Relaxed structures: Pt3Cu

Hydrostatic pressure was applied to Pt3Cu. The atoms and the lattice relaxed at each pressure.

Pt3Cu (Pmmm), at 2.5 GPa, relaxed in PBE (VASP):
{"group": "Pmmm", "cell": {"a": 2.756, "b": 3.897, "c": 5.468}, "sites": [["Cu", "1h", 0.5, 0.5, 0.5], ["Pt", "1f", 0.5, 0.5, 0], ["Pt", "2q", 0, 0, 0.2561]]}

Pt3Cu (Pmmm), at 5 GPa, relaxed in PBE (VASP):
{"group": "Pmmm", "cell": {"a": 2.748, "b": 3.879, "c": 5.453}, "sites": [["Cu", "1h", 0.5, 0.5, 0.5], ["Pt", "1f", 0.5, 0.5, 0], ["Pt", "2q", 0, 0, 0.2564]]}

Pt3Cu (Pmmm), at 7.5 GPa, relaxed in PBE (VASP):
{"group": "Pmmm", "cell": {"a": 2.74, "b": 3.862, "c": 5.439}, "sites": [["Cu", "1h", 0.5, 0.5, 0.5], ["Pt", "1f", 0.5, 0.5, 0], ["Pt", "2q", 0, 0, 0.2566]]}

Pt3Cu (Pmmm), at 10 GPa, relaxed in PBE (VASP):
{"group": "Pmmm", "cell": {"a": 2.732, "b": 3.846, "c": 5.425}, "sites": [["Cu", "1h", 0.5, 0.5, 0.5], ["Pt", "1f", 0.5, 0.5, 0], ["Pt", "2q", 0, 0, 0.2568]]}
